Relaxed structures: Ti2Ni2GeSi

Biaxial strain was applied to Ti2Ni2GeSi in the (010) plane. Positive strain is tensile. Indices refer to the conventional cell of the ordered crystal (P21/m). The atoms and the rest of the lattice relaxed, so that the only stress is the imposed one.

Ti2Ni2GeSi (P21/m), relaxed in LDA (CP2K):
{"group": "P2_1/m", "cell": {"a": 6.081, "b": 3.617, "c": 6.937, "beta": 90.52}, "sites": [["Ge", "2e", 0.2594, 0.25, 0.1234], ["Ni", "2e", 0.1365, 0.25, 0.4458], ["Ni", "2e", 0.3583, 0.75, 0.9341], ["Si", "2e", 0.2365, 0.75, 0.6191], ["Ti", "2e", 0.0267, 0.25, 0.8132], ["Ti", "2e", 0.4779, 0.75, 0.3189]]}

Ti2Ni2GeSi (P21/m), -1% biaxial strain in the (010) plane, relaxed in r2SCAN (VASP):
{"group": "P2_1/m", "cell": {"a": 6.122, "b": 3.714, "c": 6.973, "beta": 90.52}, "sites": [["Ge", "2e", 0.2606, 0.25, 0.1228], ["Ni", "2e", 0.1376, 0.25, 0.4465], ["Ni", "2e", 0.3559, 0.75, 0.9337], ["Si", "2e", 0.2352, 0.75, 0.618], ["Ti", "2e", 0.0246, 0.25, 0.8114], ["Ti", "2e", 0.4808, 0.75, 0.3179]]}

Ti2Ni2GeSi (P21/m), -1% biaxial strain in the (010) plane, relaxed in PBEsol (VASP):
{"group": "P2_1/m", "cell": {"a": 6.077, "b": 3.698, "c": 6.951, "beta": 90.51}, "sites": [["Ge", "2e", 0.2599, 0.25, 0.1235], ["Ni", "2e", 0.1385, 0.25, 0.4469], ["Ni", "2e", 0.3554, 0.75, 0.9349], ["Si", "2e", 0.2361, 0.75, 0.619], ["Ti", "2e", 0.0254, 0.25, 0.8119], ["Ti", "2e", 0.4794, 0.75, 0.3178]]}

Ti2Ni2GeSi (P21/m), -1% biaxial strain in the (010) plane, relaxed in LDA (CP2K):
{"group": "P2_1/m", "cell": {"a": 6.021, "b": 3.651, "c": 6.868, "beta": 90.53}, "sites": [["Ge", "2e", 0.2593, 0.25, 0.1229], ["Ni", "2e", 0.1376, 0.25, 0.4468], ["Ni", "2e", 0.3569, 0.75, 0.9354], ["Si", "2e", 0.2367, 0.75, 0.6187], ["Ti", "2e", 0.0252, 0.25, 0.8119], ["Ti", "2e", 0.479, 0.75, 0.3173]]}

Ti2Ni2GeSi (P21/m), -0.5% biaxial strain in the (010) plane, relaxed in r2SCAN (VASP):
{"group": "P2_1/m", "cell": {"a": 6.153, "b": 3.697, "c": 7.008, "beta": 90.52}, "sites": [["Ge", "2e", 0.2606, 0.25, 0.1231], ["Ni", "2e", 0.137, 0.25, 0.4461], ["Ni", "2e", 0.3565, 0.75, 0.9331], ["Si", "2e", 0.2351, 0.75, 0.6182], ["Ti", "2e", 0.0254, 0.25, 0.812], ["Ti", "2e", 0.4803, 0.75, 0.3188]]}

Ti2Ni2GeSi (P21/m), -0.5% biaxial strain in the (010) plane, relaxed in PBEsol (VASP):
{"group": "P2_1/m", "cell": {"a": 6.108, "b": 3.681, "c": 6.987, "beta": 90.51}, "sites": [["Ge", "2e", 0.2599, 0.25, 0.1237], ["Ni", "2e", 0.138, 0.25, 0.4465], ["Ni", "2e", 0.3561, 0.75, 0.9342], ["Si", "2e", 0.236, 0.75, 0.6192], ["Ti", "2e", 0.0261, 0.25, 0.8125], ["Ti", "2e", 0.4789, 0.75, 0.3187]]}

Ti2Ni2GeSi (P21/m), -0.5% biaxial strain in the (010) plane, relaxed in LDA (CP2K):
{"group": "P2_1/m", "cell": {"a": 6.051, "b": 3.634, "c": 6.902, "beta": 90.53}, "sites": [["Ge", "2e", 0.2593, 0.25, 0.1232], ["Ni", "2e", 0.137, 0.25, 0.4463], ["Ni", "2e", 0.3577, 0.75, 0.9348], ["Si", "2e", 0.2366, 0.75, 0.6189], ["Ti", "2e", 0.0259, 0.25, 0.8126], ["Ti", "2e", 0.4785, 0.75, 0.3181]]}

Ti2Ni2GeSi (P21/m), +0.5% biaxial strain in the (010) plane, relaxed in r2SCAN (VASP):
{"group": "P2_1/m", "cell": {"a": 6.215, "b": 3.663, "c": 7.078, "beta": 90.52}, "sites": [["Ge", "2e", 0.2606, 0.25, 0.1236], ["Ni", "2e", 0.1361, 0.25, 0.4452], ["Ni", "2e", 0.3578, 0.75, 0.9317], ["Si", "2e", 0.2349, 0.75, 0.6186], ["Ti", "2e", 0.0268, 0.25, 0.8132], ["Ti", "2e", 0.4792, 0.75, 0.3204]]}

Ti2Ni2GeSi (P21/m), +0.5% biaxial strain in the (010) plane, relaxed in PBEsol (VASP):
{"group": "P2_1/m", "cell": {"a": 6.169, "b": 3.646, "c": 7.057, "beta": 90.51}, "sites": [["Ge", "2e", 0.2601, 0.25, 0.1242], ["Ni", "2e", 0.137, 0.25, 0.4454], ["Ni", "2e", 0.3574, 0.75, 0.9328], ["Si", "2e", 0.2357, 0.75, 0.6195], ["Ti", "2e", 0.0275, 0.25, 0.8138], ["Ti", "2e", 0.4779, 0.75, 0.3203]]}

Ti2Ni2GeSi (P21/m), +0.5% biaxial strain in the (010) plane, relaxed in LDA (CP2K):
{"group": "P2_1/m", "cell": {"a": 6.112, "b": 3.599, "c": 6.972, "beta": 90.53}, "sites": [["Ge", "2e", 0.2594, 0.25, 0.1235], ["Ni", "2e", 0.1359, 0.25, 0.4453], ["Ni", "2e", 0.3589, 0.75, 0.9334], ["Si", "2e", 0.2364, 0.75, 0.6192], ["Ti", "2e", 0.0274, 0.25, 0.8138], ["Ti", "2e", 0.4774, 0.75, 0.3196]]}

Ti2Ni2GeSi (P21/m), +1% biaxial strain in the (010) plane, relaxed in r2SCAN (VASP):
{"group": "P2_1/m", "cell": {"a": 6.245, "b": 3.646, "c": 7.114, "beta": 90.52}, "sites": [["Ge", "2e", 0.2607, 0.25, 0.1238], ["Ni", "2e", 0.1355, 0.25, 0.4448], ["Ni", "2e", 0.3584, 0.75, 0.931], ["Si", "2e", 0.2348, 0.75, 0.6187], ["Ti", "2e", 0.0276, 0.25, 0.8138], ["Ti", "2e", 0.4787, 0.75, 0.3211]]}

Ti2Ni2GeSi (P21/m), +1% biaxial strain in the (010) plane, relaxed in PBEsol (VASP):
{"group": "P2_1/m", "cell": {"a": 6.2, "b": 3.628, "c": 7.092, "beta": 90.51}, "sites": [["Ge", "2e", 0.2602, 0.25, 0.1244], ["Ni", "2e", 0.1365, 0.25, 0.4449], ["Ni", "2e", 0.358, 0.75, 0.932], ["Si", "2e", 0.2355, 0.75, 0.6197], ["Ti", "2e", 0.0282, 0.25, 0.8144], ["Ti", "2e", 0.4774, 0.75, 0.3212]]}

Ti2Ni2GeSi (P21/m), +1% biaxial strain in the (010) plane, relaxed in LDA (CP2K):
{"group": "P2_1/m", "cell": {"a": 6.142, "b": 3.582, "c": 7.006, "beta": 90.53}, "sites": [["Ge", "2e", 0.2595, 0.25, 0.1237], ["Ni", "2e", 0.1354, 0.25, 0.4448], ["Ni", "2e", 0.3595, 0.75, 0.9326], ["Si", "2e", 0.2363, 0.75, 0.6193], ["Ti", "2e", 0.0281, 0.25, 0.8143], ["Ti", "2e", 0.4769, 0.75, 0.3204]]}

Ti2Ni2GeSi (P21/m), +1% biaxial strain in the (010) plane, other dimensions held, relaxed in r2SCAN (VASP):
{"group": "P2_1/m", "cell": {"a": 6.245, "b": 3.68, "c": 7.114, "beta": 90.52}, "sites": [["Ge", "2e", 0.2607, 0.25, 0.1234], ["Ni", "2e", 0.1357, 0.25, 0.4453], ["Ni", "2e", 0.358, 0.75, 0.9315], ["Si", "2e", 0.2349, 0.75, 0.6183], ["Ti", "2e", 0.0268, 0.25, 0.8129], ["Ti", "2e", 0.4794, 0.75, 0.3202]]}

Ti2Ni2GeSi (P21/m), +1% biaxial strain in the (010) plane, other dimensions held, relaxed in PBEsol (VASP):
{"group": "P2_1/m", "cell": {"a": 6.2, "b": 3.664, "c": 7.092, "beta": 90.51}, "sites": [["Ge", "2e", 0.2602, 0.25, 0.124], ["Ni", "2e", 0.1367, 0.25, 0.4455], ["Ni", "2e", 0.3575, 0.75, 0.9326], ["Si", "2e", 0.2355, 0.75, 0.6193], ["Ti", "2e", 0.0275, 0.25, 0.8135], ["Ti", "2e", 0.4781, 0.75, 0.3202]]}

Ti2Ni2GeSi (P21/m), +1% biaxial strain in the (010) plane, other dimensions held, relaxed in LDA (CP2K):
{"group": "P2_1/m", "cell": {"a": 6.142, "b": 3.616, "c": 7.006, "beta": 90.53}, "sites": [["Ge", "2e", 0.2595, 0.25, 0.1233], ["Ni", "2e", 0.1356, 0.25, 0.4454], ["Ni", "2e", 0.3591, 0.75, 0.9332], ["Si", "2e", 0.2363, 0.75, 0.6189], ["Ti", "2e", 0.0273, 0.25, 0.8135], ["Ti", "2e", 0.4776, 0.75, 0.3194]]}
